Relaxed structures: Zr3ScAg4

In Zr3ScAg4, every Zr atom was replaced by Ti, Hf or Ta. Each began in the structure of Zr3ScAg4, and the atoms and the lattice relaxed within its symmetry.

Zr3ScAg4 (I4mm), relaxed in SOGGA11 (VASP):
{"group": "I4mm", "cell": {"a": 4.96, "c": 13.545}, "sites": [["Ag", "2a", 0, 0, 0.0574], ["Ag", "2a", 0, 0, 0.5581], ["Ag", "4b", 0, 0.5, 0.4417], ["Sc", "2a", 0, 0, 0.8228], ["Zr", "2a", 0, 0, 0.3198], ["Zr", "4b", 0, 0.5, 0.1793]]}

Zr3ScAg4 (I4mm), relaxed in HSE06 (our DFT code):
{"group": "I4mm", "cell": {"a": 4.924, "c": 13.28}, "sites": [["Ag", "2a", 0, 0, 0.0563], ["Ag", "2a", 0, 0, 0.5571], ["Ag", "4b", 0, 0.5, 0.4423], ["Sc", "2a", 0, 0, 0.8226], ["Zr", "2a", 0, 0, 0.3214], ["Zr", "4b", 0, 0.5, 0.1791]]}

Zr3ScAg4 (I4mm), relaxed in HSE12 (our DFT code):
{"group": "I4mm", "cell": {"a": 4.928, "c": 13.258}, "sites": [["Ag", "2a", 0, 0, 0.056], ["Ag", "2a", 0, 0, 0.557], ["Ag", "4b", 0, 0.5, 0.4424], ["Sc", "2a", 0, 0, 0.8224], ["Zr", "2a", 0, 0, 0.3215], ["Zr", "4b", 0, 0.5, 0.1791]]}

ScTi3Ag4 (I4mm), relaxed in PBEsol (our DFT code):
{"group": "I4mm", "cell": {"a": 4.647, "c": 12.655}, "sites": [["Ag", "2a", 0, 0, 0.0656], ["Ag", "2a", 0, 0, 0.5634], ["Ag", "4b", 0, 0.5, 0.4387], ["Sc", "2a", 0, 0, 0.8175], ["Ti", "2a", 0, 0, 0.3121], ["Ti", "4b", 0, 0.5, 0.1819]]}

ScTi3Ag4 (I4mm), relaxed in SOGGA11 (VASP):
{"group": "I4mm", "cell": {"a": 4.77, "c": 13.07}, "sites": [["Ag", "2a", 0, 0, 0.0661], ["Ag", "2a", 0, 0, 0.5645], ["Ag", "4b", 0, 0.5, 0.4387], ["Sc", "2a", 0, 0, 0.8172], ["Ti", "2a", 0, 0, 0.3114], ["Ti", "4b", 0, 0.5, 0.1817]]}

ScTi3Ag4 (I4mm), relaxed in r2SCAN+SOC (our DFT code):
{"group": "I4mm", "cell": {"a": 4.683, "c": 12.822}, "sites": [["Ag", "2a", 0, 0, 0.0653], ["Ag", "2a", 0, 0, 0.5633], ["Ag", "4b", 0, 0.5, 0.439], ["Sc", "2a", 0, 0, 0.8175], ["Ti", "2a", 0, 0, 0.3118], ["Ti", "4b", 0, 0.5, 0.1821]]}

ScTi3Ag4 (I4mm), relaxed in HSE12 (our DFT code):
{"group": "I4mm", "cell": {"a": 4.658, "c": 13.019}, "sites": [["Ag", "2a", 0, 0, 0.0652], ["Ag", "2a", 0, 0, 0.5638], ["Ag", "4b", 0, 0.5, 0.4389], ["Sc", "2a", 0, 0, 0.8168], ["Ti", "2a", 0, 0, 0.3095], ["Ti", "4b", 0, 0.5, 0.1834]]}

Hf3ScAg4 (I4mm), relaxed in PBEsol (our DFT code):
{"group": "I4mm", "cell": {"a": 4.816, "c": 13.037}, "sites": [["Ag", "2a", 0, 0, 0.0575], ["Ag", "2a", 0, 0, 0.5576], ["Ag", "4b", 0, 0.5, 0.4419], ["Hf", "2a", 0, 0, 0.3207], ["Hf", "4b", 0, 0.5, 0.179], ["Sc", "2a", 0, 0, 0.8225]]}

Hf3ScAg4 (I4mm), relaxed in SOGGA11 (VASP):
{"group": "I4mm", "cell": {"a": 4.934, "c": 13.46}, "sites": [["Ag", "2a", 0, 0, 0.0585], ["Ag", "2a", 0, 0, 0.5591], ["Ag", "4b", 0, 0.5, 0.4414], ["Hf", "2a", 0, 0, 0.3197], ["Hf", "4b", 0, 0.5, 0.1791], ["Sc", "2a", 0, 0, 0.8216]]}

Hf3ScAg4 (I4mm), relaxed in r2SCAN+SOC (our DFT code):
{"group": "I4mm", "cell": {"a": 4.855, "c": 13.162}, "sites": [["Ag", "2a", 0, 0, 0.0576], ["Ag", "2a", 0, 0, 0.5577], ["Ag", "4b", 0, 0.5, 0.442], ["Hf", "2a", 0, 0, 0.3205], ["Hf", "4b", 0, 0.5, 0.1791], ["Sc", "2a", 0, 0, 0.8221]]}

Hf3ScAg4 (I4mm), relaxed in HSE12 (our DFT code):
{"group": "I4mm", "cell": {"a": 4.903, "c": 13.151}, "sites": [["Ag", "2a", 0, 0, 0.0571], ["Ag", "2a", 0, 0, 0.5575], ["Ag", "4b", 0, 0.5, 0.4423], ["Hf", "2a", 0, 0, 0.3204], ["Hf", "4b", 0, 0.5, 0.1793], ["Sc", "2a", 0, 0, 0.8217]]}

ScTa3Ag4 (I4mm), relaxed in PBEsol (our DFT code):
{"group": "I4mm", "cell": {"a": 4.738, "c": 12.464}, "sites": [["Ag", "2a", 0, 0, 0.0605], ["Ag", "2a", 0, 0, 0.5605], ["Ag", "4b", 0, 0.5, 0.4412], ["Sc", "2a", 0, 0, 0.8236], ["Ta", "2a", 0, 0, 0.3054], ["Ta", "4b", 0, 0.5, 0.1837]]}

ScTa3Ag4 (I4mm), relaxed in SOGGA11 (VASP):
{"group": "I4mm", "cell": {"a": 4.821, "c": 12.948}, "sites": [["Ag", "2a", 0, 0, 0.0607], ["Ag", "2a", 0, 0, 0.5631], ["Ag", "4b", 0, 0.5, 0.4415], ["Sc", "2a", 0, 0, 0.8242], ["Ta", "2a", 0, 0, 0.2997], ["Ta", "4b", 0, 0.5, 0.1846]]}

ScTa3Ag4 (I4mm), relaxed in r2SCAN+SOC (our DFT code):
{"group": "I4mm", "cell": {"a": 4.752, "c": 12.673}, "sites": [["Ag", "2a", 0, 0, 0.0604], ["Ag", "2a", 0, 0, 0.5606], ["Ag", "4b", 0, 0.5, 0.4415], ["Sc", "2a", 0, 0, 0.8239], ["Ta", "2a", 0, 0, 0.3048], ["Ta", "4b", 0, 0.5, 0.1836]]}

ScTa3Ag4 (I4mm), relaxed in HSE06 (our DFT code):
{"group": "I4mm", "cell": {"a": 4.747, "c": 12.798}, "sites": [["Ag", "2a", 0, 0, 0.0603], ["Ag", "2a", 0, 0, 0.5607], ["Ag", "4b", 0, 0.5, 0.4418], ["Sc", "2a", 0, 0, 0.8246], ["Ta", "2a", 0, 0, 0.3032], ["Ta", "4b", 0, 0.5, 0.1838]]}

ScTa3Ag4 (I4mm), relaxed in HSE12 (our DFT code):
{"group": "I4mm", "cell": {"a": 4.737, "c": 12.826}, "sites": [["Ag", "2a", 0, 0, 0.0602], ["Ag", "2a", 0, 0, 0.5604], ["Ag", "4b", 0, 0.5, 0.442], ["Sc", "2a", 0, 0, 0.8248], ["Ta", "2a", 0, 0, 0.3034], ["Ta", "4b", 0, 0.5, 0.1836]]}

ScTi3Ag4 (I4mm), held on the lattice of Zr3ScAg4, relaxed in r2SCAN (our DFT code):
{"group": "I4mm", "cell": {"a": 4.908, "c": 13.264}, "sites": [["Ag", "2a", 0, 0, 0.0666], ["Ag", "2a", 0, 0, 0.5643], ["Ag", "4b", 0, 0.5, 0.4392], ["Sc", "2a", 0, 0, 0.8178], ["Ti", "2a", 0, 0, 0.3097], ["Ti", "4b", 0, 0.5, 0.1817]]}

ScTi3Ag4 (I4mm), held on the lattice of Zr3ScAg4, relaxed in PBEsol (our DFT code):
{"group": "I4mm", "cell": {"a": 4.857, "c": 13.096}, "sites": [["Ag", "2a", 0, 0, 0.0665], ["Ag", "2a", 0, 0, 0.5641], ["Ag", "4b", 0, 0.5, 0.4392], ["Sc", "2a", 0, 0, 0.8181], ["Ti", "2a", 0, 0, 0.3107], ["Ti", "4b", 0, 0.5, 0.1811]]}

ScTi3Ag4 (I4mm), held on the lattice of Zr3ScAg4, relaxed in SOGGA11 (VASP):
{"group": "I4mm", "cell": {"a": 4.96, "c": 13.545}, "sites": [["Ag", "2a", 0, 0, 0.068], ["Ag", "2a", 0, 0, 0.5667], ["Ag", "4b", 0, 0.5, 0.4382], ["Sc", "2a", 0, 0, 0.8165], ["Ti", "2a", 0, 0, 0.3084], ["Ti", "4b", 0, 0.5, 0.1821]]}

ScTi3Ag4 (I4mm), held on the lattice of Zr3ScAg4, relaxed in r2SCAN+SOC (our DFT code):
{"group": "I4mm", "cell": {"a": 4.908, "c": 13.253}, "sites": [["Ag", "2a", 0, 0, 0.0665], ["Ag", "2a", 0, 0, 0.5643], ["Ag", "4b", 0, 0.5, 0.4392], ["Sc", "2a", 0, 0, 0.8178], ["Ti", "2a", 0, 0, 0.3098], ["Ti", "4b", 0, 0.5, 0.1816]]}

ScTi3Ag4 (I4mm), held on the lattice of Zr3ScAg4, relaxed in HSE12 (our DFT code):
{"group": "I4mm", "cell": {"a": 4.928, "c": 13.262}, "sites": [["Ag", "2a", 0, 0, 0.0665], ["Ag", "2a", 0, 0, 0.5649], ["Ag", "4b", 0, 0.5, 0.439], ["Sc", "2a", 0, 0, 0.8169], ["Ti", "2a", 0, 0, 0.3074], ["Ti", "4b", 0, 0.5, 0.1831]]}
